Relaxed structures: VMnFeAl

Films of VMnFeAl with (110) faces were cut to different thicknesses. Each has the bulk's composition, and bare surfaces. The in-plane lattice was held at the bulk's, and all atoms relaxed.

VMnFeAl (F-43m), spin-polarized, relaxed in r2SCAN (doubtful):
{"group": "F-43m", "cell": {"a": 5.732}, "sites": [["Al", "4b", 0, 0, 0.5], ["Fe", "4d", 0.25, 0.25, 0.75], ["Mn", "4c", 0.25, 0.25, 0.25], ["V", "4a", 0, 0, 0]]}

The (110) surface of VMnFeAl (F-43m), 4.0 Å film, spin-polarized, relaxed in r2SCAN (doubtful):
8
Lattice="5.7318 0 0 0 4.053 0 0 0 15.0104" pbc="T T F"
Al 0.058 2.026 6.164
V 2.796 2.026 6.42
Mn 4.344 0 6.537
Fe 1.4 0 6.664
Fe 4.265 2.026 8.346
Mn 1.478 2.026 8.474
V 5.662 0 8.59
Al 2.924 0 8.847

The (110) surface of VMnFeAl (F-43m), 4.0 Å film, spin-polarized, relaxed in PBEsol (doubtful):
8
Lattice="5.6864 0 0 0 4.0209 0 0 0 15.0104" pbc="T T F"
Al 0.052 2.01 6.192
Mn 4.284 0 6.574
V 2.778 2.01 6.606
Fe 1.415 0 6.673
Fe 4.258 2.01 8.337
V 5.621 0 8.404
Mn 1.441 2.01 8.436
Al 2.895 0 8.819

The (110) surface of VMnFeAl (F-43m), 6.0 Å film, spin-polarized, relaxed in r2SCAN (doubtful):
12
Lattice="5.7318 0 0 0 4.053 0 0 0 17.0209" pbc="T T F"
Al 0.04 2.026 6.238
Mn 4.303 0 6.309
Fe 1.438 0 6.515
V 2.795 2.026 6.473
Al 2.931 0 8.51
V 5.682 0 8.51
Mn 1.41 2.026 8.51
Fe 4.35 2.026 8.51
Fe 1.438 0 10.506
V 2.795 2.026 10.548
Mn 4.303 0 10.712
Al 0.04 2.026 10.783

The (110) surface of VMnFeAl (F-43m), 6.0 Å film, spin-polarized, relaxed in PBEsol (doubtful):
12
Lattice="5.6864 0 0 0 4.0209 0 0 0 17.0209" pbc="T T F"
Al 0.046 2.01 6.254
Mn 4.283 0 6.497
Fe 1.412 0 6.616
V 2.769 2.01 6.593
V 0.012 0 8.51
Al 2.863 0 8.51
Mn 1.4 2.01 8.51
Fe 4.293 2.01 8.51
Fe 1.412 0 10.405
V 2.769 2.01 10.427
Mn 4.283 0 10.524
Al 0.046 2.01 10.766

The (110) surface of VMnFeAl (F-43m), 8.0 Å film, spin-polarized, relaxed in r2SCAN (doubtful):
16
Lattice="5.7318 0 0 0 4.053 0 0 0 19.0313" pbc="T T F"
Al 0.045 2.026 6.143
Mn 4.298 0 6.265
V 2.805 2.026 6.385
Fe 1.427 0 6.479
Mn 1.417 2.026 8.41
Fe 4.336 2.026 8.417
Al 2.901 0 8.483
V 5.699 0 8.455
Al 0.035 2.026 10.548
Fe 1.47 0 10.614
Mn 4.282 0 10.621
V 2.833 2.026 10.576
V 5.671 0 12.647
Fe 4.293 2.026 12.553
Mn 1.432 2.026 12.766
Al 2.911 0 12.888

The (110) surface of VMnFeAl (F-43m), 8.0 Å film, spin-polarized, relaxed in PBEsol (doubtful):
16
Lattice="5.6864 0 0 0 4.0209 0 0 0 19.0313" pbc="T T F"
Al 0.032 2.01 6.253
Mn 4.262 0 6.514
Fe 1.414 0 6.632
V 2.763 2.01 6.587
V 0.021 0 8.51
Mn 1.429 2.01 8.463
Fe 4.277 2.01 8.457
Al 2.862 0 8.571
Al 0.019 2.01 10.46
V 2.864 2.01 10.521
Fe 1.434 0 10.575
Mn 4.272 0 10.568
V 5.606 0 12.444
Fe 4.257 2.01 12.4
Mn 1.419 2.01 12.517
Al 2.875 0 12.778
